Computed properties of In3GaAl2P6 (P1)

In3GaAl2P6 was derived from Ga2AlP3 (Imm2; itself made from GaP by substitution) by replacing 75% of the Ga by In in an ordered pattern.

Method
Our DFT code relaxed the cell in PBE, with our DFT code's soft PAW datasets, plane waves to 420 eV, Gaussian smearing of 0.02 eV. That geometry also served for the hybrid HSE06 (VASP).

Computing times, on virtual CPUs of a shared Intel Xeon (Granite Rapids) server
Method | k-points | One run
PBE (our DFT code) | 4×4×4 | 2.9 min on 1 CPU
r2SCAN (our DFT code) | 4×4×4 | 96 s on 1 CPU
HSE06 (VASP) | 2×2×2 | not given
One run is the wall time to compute the 12-atom cell from scratch, at fixed geometry with those k-points, plus any analysis of its bands, orbitals and charges, which differs between methods.

The formation energy's elemental references include orthorhombic P.

Structure
data_In3GaAl2P6
_symmetry_space_group_name_H-M 'P1'
_symmetry_Int_Tables_number 1
_cell_length_a 7.011
_cell_length_b 7.011
_cell_length_c 7.012
_cell_angle_alpha 60.01
_cell_angle_beta 70.56
_cell_angle_gamma 80.42
loop_
_atom_site_label
_atom_site_fract_x
_atom_site_fract_y
_atom_site_fract_z
Al1 0.5004 0.0013 0.4988
Al2 0.9995 0.9936 0.0035
P1 0.8628 0.0021 0.3604
P2 0.3657 0.9806 0.8767
P3 0.8844 0.3142 0.7252
P4 0.3873 0.3353 0.2213
P5 0.388 0.6841 0.522
P6 0.8621 0.6835 0.0449
In1 0.0005 0.3346 0.332
In2 0.4994 0.327 0.8366
In3 0.0005 0.6717 0.6642
Ga1 0.4995 0.6719 0.1645

Stability
At 0 K, the machine-learned potential PET-OMAD-S finds no imaginary vibration at the zone centre. Its PBE energy of mixing from Ga2AlP3 and In2AlP3 in the Imm2 structure is +6 meV/atom.

Properties
Band gap (eV): PBE gives 1.30, HSE06 gives 2.16
Formation energy (eV/atom): PBE gives −0.393
Volume per atom (Å³): PBE gives 23.46

In PBE the gap is direct in this ordered cell; the valence edge is mainly P p; the conduction edge is mainly P s and In s. r2SCAN in our DFT code disagrees on the formation energy, giving −0.514 eV/atom. The tight-binding model GFN1-xTB has no result, as it failed a test of convergence.